Monoclinic MgZn4CdS6 from first principles

MgZn4CdS6 was derived from MgZn5O6 (C2; itself made from ZnO by substitution) by replacing 20% of the Zn by Cd in an ordered pattern, then replacing O by S.

We optimised the atoms and lattice with plane-wave PBEsol in VASP, keeping the symmetry. We then ran the hybrid PBE0@PBE (GPAW) on the result. For comparison we relaxed it with the machine-learned potential MACE-MPA-0.

Computing times, on virtual CPUs of a shared server
Method | k-points | One run
PBEsol (VASP) | 5×5×3 | not given
PBE0@PBE (GPAW) | 3×3×2 | 5.3 min on 4 CPUs
MACE-MPA-0 | n/a | under 1 s on 1 CPU
One run is the wall time to compute the 12-atom cell from scratch, at fixed geometry with those k-points, plus any analysis of its bands, orbitals and charges, which differs between methods.

The formation energy's elemental references include the S8 molecule.

The crystal is monoclinic (C2). Its primitive cell in extended XYZ format, in Å:
12
Lattice="6.1314 -2.755 0.0093 6.1314 2.755 0.0093 -2.4414 0 7.3247" pbc="T T T"
S 8.08 -1.288 0.66
S 1.742 -1.288 6.683
S 4.309 1.233 5.454
S 6.813 -1.335 4.304
S 3.008 -1.335 3.039
S 5.512 1.233 1.889
Mg 4.911 -2.746 3.672
Cd 6.131 -2.744 0.009
Zn 6.166 0 6.111
Zn 2.432 0.002 4.866
Zn 7.389 0.002 2.477
Zn 3.655 0 1.232

At 0 K, MACE-MPA-0 finds no imaginary vibration in a supercell of 48 atoms.

Property | Method and value
Band gap (eV) | PBEsol gives 1.99, PBE0@PBE gives 3.96
Formation energy (eV/atom) | PBEsol gives −0.873, MACE-MPA-0 gives −0.880
Volume per atom (Å³) | PBEsol gives 20.63, MACE-MPA-0 gives 21.56
Bulk modulus (GPa) | MACE-MPA-0 gives 65
Harmonic-mean electron mass (m_e) | PBEsol gives 0.176

In PBEsol the gap is direct; the valence edge is mainly S p; the conduction edge is mainly S s and Zn s.